Relaxed structures: MgAl2O4

In MgAl2O4, one O atom in 40 (next to 4 Al) was replaced by H or As. All runs used one cell of 70 atoms, in which the atoms and the lattice relaxed.

H substituting for O (next to 4 Al) in MgAl2O4 (Cmcm), 1 in 40, spin-polarized, relaxed in HSE06:
{"group": "C2/m", "cell": {"a": 9.135, "b": 13.975, "c": 9.369, "beta": 90.28}, "sites": [["Al", "4i", 0.1335, 0.5, 0.428], ["Al", "4i", 0.1365, 0.5, 0.0726], ["Al", "8j", 0.1317, 0.1044, 0.072], ["Al", "8j", 0.1341, 0.3018, 0.0732], ["Al", "8j", 0.1346, 0.3002, 0.4275], ["Al", "8j", 0.1349, 0.1003, 0.4264], ["H", "2a", 0, 0, 0], ["Mg", "4i", 0.112, 0, 0.7419], ["Mg", "8j", 0.1108, 0.2009, 0.7501], ["Mg", "8j", 0.1111, 0.4003, 0.7511], ["O", "2c", 0, 0, 0.5], ["O", "4g", 0, 0.2104, 0], ["O", "4g", 0, 0.4028, 0], ["O", "4h", 0, 0.2002, 0.5], ["O", "4h", 0, 0.4004, 0.5], ["O", "4i", 0.0484, 0.5, 0.2498], ["O", "4i", 0.2303, 0.5, 0.6114], ["O", "4i", 0.2384, 0.5, 0.8933], ["O", "8j", 0.0466, 0.1002, 0.2499], ["O", "8j", 0.0486, 0.3009, 0.251], ["O", "8j", 0.229, 0.1004, 0.8883], ["O", "8j", 0.2303, 0.2998, 0.61], ["O", "8j", 0.2305, 0.0996, 0.6083], ["O", "8j", 0.2313, 0.3002, 0.8899]]}

H substituting for O (next to 4 Al) in MgAl2O4 (Cmcm), 1 in 40, spin-polarized, relaxed in PBEsol:
{"group": "C2/m", "cell": {"a": 9.171, "b": 14.032, "c": 9.394, "beta": 90.27}, "sites": [["Al", "4i", 0.1335, 0.5, 0.4279], ["Al", "4i", 0.1363, 0.5, 0.0727], ["Al", "8j", 0.1316, 0.1044, 0.0721], ["Al", "8j", 0.1342, 0.3018, 0.0733], ["Al", "8j", 0.1345, 0.3002, 0.4275], ["Al", "8j", 0.1349, 0.1003, 0.4263], ["H", "2a", 0, 0, 0], ["Mg", "4i", 0.1123, 0, 0.742], ["Mg", "8j", 0.1108, 0.2009, 0.7501], ["Mg", "8j", 0.1112, 0.4003, 0.7512], ["O", "2c", 0, 0, 0.5], ["O", "4g", 0, 0.2102, 0], ["O", "4g", 0, 0.4028, 0], ["O", "4h", 0, 0.2001, 0.5], ["O", "4h", 0, 0.4004, 0.5], ["O", "4i", 0.0483, 0.5, 0.2498], ["O", "4i", 0.2299, 0.5, 0.6116], ["O", "4i", 0.2378, 0.5, 0.8929], ["O", "8j", 0.0465, 0.1001, 0.2499], ["O", "8j", 0.0485, 0.3009, 0.2509], ["O", "8j", 0.2285, 0.1003, 0.888], ["O", "8j", 0.2299, 0.2998, 0.6103], ["O", "8j", 0.2301, 0.0996, 0.6086], ["O", "8j", 0.2309, 0.3002, 0.8897]]}

H substituting for O (next to 4 Al) in MgAl2O4 (Cmcm), 1 in 40, spin-polarized, relaxed in r2SCAN:
{"group": "C2/m", "cell": {"a": 9.146, "b": 13.989, "c": 9.382, "beta": 90.28}, "sites": [["Al", "4i", 0.1334, 0.5, 0.4278], ["Al", "4i", 0.1363, 0.5, 0.0728], ["Al", "8j", 0.1314, 0.1044, 0.072], ["Al", "8j", 0.1341, 0.3018, 0.0733], ["Al", "8j", 0.1345, 0.3003, 0.4274], ["Al", "8j", 0.1348, 0.1003, 0.4262], ["H", "2a", 0, 0, 0], ["Mg", "4i", 0.1125, 0, 0.7418], ["Mg", "8j", 0.1111, 0.2009, 0.75], ["Mg", "8j", 0.1115, 0.4003, 0.7512], ["O", "2c", 0, 0, 0.5], ["O", "4g", 0, 0.2105, 0], ["O", "4g", 0, 0.4029, 0], ["O", "4h", 0, 0.2002, 0.5], ["O", "4h", 0, 0.4004, 0.5], ["O", "4i", 0.0482, 0.5, 0.2498], ["O", "4i", 0.2304, 0.5, 0.6115], ["O", "4i", 0.2384, 0.5, 0.8932], ["O", "8j", 0.0464, 0.1002, 0.2499], ["O", "8j", 0.0484, 0.3009, 0.2509], ["O", "8j", 0.229, 0.1004, 0.8882], ["O", "8j", 0.2304, 0.2998, 0.6101], ["O", "8j", 0.2305, 0.0996, 0.6084], ["O", "8j", 0.2314, 0.3002, 0.8899]]}

H substituting for O (next to 4 Al) in MgAl2O4 (Cmcm), 1 in 40, spin-polarized, relaxed in r2SCAN+D3(BJ)-ATM:
{"group": "C2/m", "cell": {"a": 9.125, "b": 13.956, "c": 9.359, "beta": 90.28}, "sites": [["Al", "4i", 0.1333, 0.5, 0.4278], ["Al", "4i", 0.1363, 0.5, 0.0728], ["Al", "8j", 0.1312, 0.1043, 0.0719], ["Al", "8j", 0.1341, 0.3018, 0.0733], ["Al", "8j", 0.1344, 0.3003, 0.4274], ["Al", "8j", 0.1347, 0.1003, 0.4262], ["H", "2a", 0, 0, 0], ["Mg", "4i", 0.1127, 0, 0.7421], ["Mg", "8j", 0.1113, 0.2009, 0.75], ["Mg", "8j", 0.1118, 0.4003, 0.7513], ["O", "2c", 0, 0, 0.5], ["O", "4g", 0, 0.2103, 0], ["O", "4g", 0, 0.4028, 0], ["O", "4h", 0, 0.2001, 0.5], ["O", "4h", 0, 0.4004, 0.5], ["O", "4i", 0.0481, 0.5, 0.2498], ["O", "4i", 0.2302, 0.5, 0.6117], ["O", "4i", 0.2383, 0.5, 0.8931], ["O", "8j", 0.0464, 0.1002, 0.2499], ["O", "8j", 0.0484, 0.3009, 0.2509], ["O", "8j", 0.2288, 0.1003, 0.888], ["O", "8j", 0.2303, 0.2998, 0.6103], ["O", "8j", 0.2304, 0.0996, 0.6085], ["O", "8j", 0.2313, 0.3002, 0.8898]]}

As substituting for O (next to 4 Al) in MgAl2O4 (Cmcm), 1 in 40, spin-polarized, relaxed in HSE06:
{"group": "C2/m", "cell": {"a": 9.329, "b": 14.103, "c": 9.43, "beta": 90.96}, "sites": [["Al", "4i", 0.1326, 0.5, 0.9298], ["Al", "4i", 0.137, 0.5, 0.5746], ["Al", "8j", 0.1298, 0.3019, 0.9288], ["Al", "8j", 0.1362, 0.2981, 0.5743], ["Al", "8j", 0.1377, 0.1024, 0.5671], ["Al", "8j", 0.1584, 0.1049, 0.9092], ["As", "2a", 0, 0, 0], ["Mg", "4i", 0.0984, 0, 0.2765], ["Mg", "8j", 0.0997, 0.4011, 0.265], ["Mg", "8j", 0.106, 0.1994, 0.2327], ["O", "2c", 0, 0, 0.5], ["O", "4g", 0, 0.213, 0], ["O", "4g", 0, 0.4022, 0], ["O", "4h", 0, 0.2006, 0.5], ["O", "4h", 0, 0.4005, 0.5], ["O", "4i", 0.0537, 0.5, 0.7472], ["O", "4i", 0.2141, 0.5, 0.1228], ["O", "4i", 0.2299, 0.5, 0.3974], ["O", "8j", 0.0497, 0.3002, 0.7476], ["O", "8j", 0.0547, 0.1029, 0.7413], ["O", "8j", 0.2279, 0.2949, 0.1145], ["O", "8j", 0.2282, 0.1003, 0.3863], ["O", "8j", 0.2286, 0.3013, 0.3937], ["O", "8j", 0.2388, 0.1015, 0.1005]]}

As substituting for O (next to 4 Al) in MgAl2O4 (Cmcm), 1 in 40, spin-polarized, relaxed in PBEsol:
{"group": "C2/m", "cell": {"a": 9.353, "b": 14.15, "c": 9.449, "beta": 90.9}, "sites": [["Al", "4i", 0.1332, 0.5, 0.9298], ["Al", "4i", 0.1365, 0.5, 0.5744], ["Al", "8j", 0.1298, 0.3018, 0.9287], ["Al", "8j", 0.1358, 0.2983, 0.5742], ["Al", "8j", 0.1374, 0.1021, 0.5674], ["Al", "8j", 0.1564, 0.1057, 0.9099], ["As", "2a", 0, 0, 0], ["Mg", "4i", 0.1006, 0, 0.2729], ["Mg", "8j", 0.1006, 0.4011, 0.2629], ["Mg", "8j", 0.1071, 0.1996, 0.2358], ["O", "2c", 0, 0, 0.5], ["O", "4g", 0, 0.2119, 0], ["O", "4g", 0, 0.4019, 0], ["O", "4h", 0, 0.2008, 0.5], ["O", "4h", 0, 0.4006, 0.5], ["O", "4i", 0.0536, 0.5, 0.7477], ["O", "4i", 0.2143, 0.5, 0.1221], ["O", "4i", 0.2296, 0.5, 0.3966], ["O", "8j", 0.0495, 0.3001, 0.7478], ["O", "8j", 0.0538, 0.103, 0.7413], ["O", "8j", 0.2273, 0.295, 0.1144], ["O", "8j", 0.2281, 0.1004, 0.3863], ["O", "8j", 0.2282, 0.3011, 0.393], ["O", "8j", 0.2377, 0.1015, 0.1019]]}

As substituting for O (next to 4 Al) in MgAl2O4 (Cmcm), 1 in 40, spin-polarized, relaxed in r2SCAN:
{"group": "C2/m", "cell": {"a": 9.336, "b": 14.114, "c": 9.44, "beta": 90.91}, "sites": [["Al", "4i", 0.1326, 0.5, 0.9295], ["Al", "4i", 0.1367, 0.5, 0.5746], ["Al", "8j", 0.1297, 0.3018, 0.9286], ["Al", "8j", 0.1359, 0.2982, 0.5743], ["Al", "8j", 0.1374, 0.1022, 0.5674], ["Al", "8j", 0.1574, 0.105, 0.9096], ["As", "2a", 0, 0, 0], ["Mg", "4i", 0.0998, 0, 0.2744], ["Mg", "8j", 0.1005, 0.4011, 0.2641], ["Mg", "8j", 0.1069, 0.1996, 0.2343], ["O", "2c", 0, 0, 0.5], ["O", "4g", 0, 0.2128, 0], ["O", "4g", 0, 0.4021, 0], ["O", "4h", 0, 0.2006, 0.5], ["O", "4h", 0, 0.4005, 0.5], ["O", "4i", 0.0534, 0.5, 0.7473], ["O", "4i", 0.2144, 0.5, 0.1224], ["O", "4i", 0.2299, 0.5, 0.3971], ["O", "8j", 0.0495, 0.3002, 0.7476], ["O", "8j", 0.0542, 0.1029, 0.7414], ["O", "8j", 0.228, 0.2951, 0.1143], ["O", "8j", 0.2283, 0.1004, 0.3865], ["O", "8j", 0.2287, 0.3012, 0.3934], ["O", "8j", 0.2387, 0.1015, 0.1013]]}

As substituting for O (next to 4 Al) in MgAl2O4 (Cmcm), 1 in 40, spin-polarized, relaxed in r2SCAN+D3(BJ)-ATM:
{"group": "C2/m", "cell": {"a": 9.311, "b": 14.078, "c": 9.415, "beta": 90.89}, "sites": [["Al", "4i", 0.1327, 0.5, 0.9296], ["Al", "4i", 0.1365, 0.5, 0.5745], ["Al", "8j", 0.1297, 0.3018, 0.9285], ["Al", "8j", 0.1358, 0.2983, 0.5742], ["Al", "8j", 0.1372, 0.1021, 0.5675], ["Al", "8j", 0.1566, 0.1054, 0.9099], ["As", "2a", 0, 0, 0], ["Mg", "4i", 0.1009, 0, 0.273], ["Mg", "8j", 0.101, 0.4011, 0.2633], ["Mg", "8j", 0.1074, 0.1996, 0.2355], ["O", "2c", 0, 0, 0.5], ["O", "4g", 0, 0.2123, 0], ["O", "4g", 0, 0.402, 0], ["O", "4h", 0, 0.2007, 0.5], ["O", "4h", 0, 0.4005, 0.5], ["O", "4i", 0.0533, 0.5, 0.7475], ["O", "4i", 0.2145, 0.5, 0.1222], ["O", "4i", 0.2298, 0.5, 0.3967], ["O", "8j", 0.0494, 0.3002, 0.7477], ["O", "8j", 0.0538, 0.103, 0.7414], ["O", "8j", 0.2277, 0.2952, 0.1144], ["O", "8j", 0.2283, 0.1004, 0.3864], ["O", "8j", 0.2286, 0.3011, 0.3931], ["O", "8j", 0.2382, 0.1015, 0.1019]]}
